Computed properties of KGaSSe (P-6m2)

KGaSSe was modelled from InGaSSe (P-6m2; itself made from GaSe by substitution) by replacing In by K.

The geometry is from rVV10 (420 eV cutoff) under symmetry constraints.

Computing times, on virtual CPUs of a shared Intel Xeon (Granite Rapids) server
Method | k-points | One run
rVV10 | 10×10×2 | 2.5 min on 1 CPU
One run is the wall time to compute the 8-atom cell from scratch, at fixed geometry with those k-points, plus any analysis of its bands, orbitals and charges, which differs between methods.

An atom moved by 1.1 Å as the cell relaxed, so its bonds may not be those that it was built with. The cell's proportions changed by 30% as it relaxed. A machine-learned potential finds that this structure, once disturbed, distorts and gains at least 455 meV per atom. The density of states is a broadened average over interpolated bands, and can be 20% or more from the value at the Fermi level itself. The formation energy's elemental references include the S8 molecule. The geometry comes from the rVV10 functional, which tends to make lattice constants too large, by up to about 3%.

{"space_group": "P-6m2 (No. 187)", "abc_angstrom": [3.654, 3.654, 20.131], "angles": [90, 90, 120], "sites": [["S", "2i", 0.6667, 0.3333, 0.385], ["Ga", "2g", 0, 0, 0.4383], ["Se", "2g", 0, 0, 0.2283], ["K", "2i", 0.6667, 0.3333, 0.1118]]}

At 0 K, rVV10 finds no imaginary vibration at the zone centre.

Method | Formation energy (eV/atom) | Volume per atom (Å³) | Density of states at E_F (states/eV per atom) | Highest phonon at Γ (cm⁻¹)
rVV10 | −0.329 | 29.10 | 0.57 | 331

It has no band gap in rVV10, and the states at the Fermi level are mainly Se p.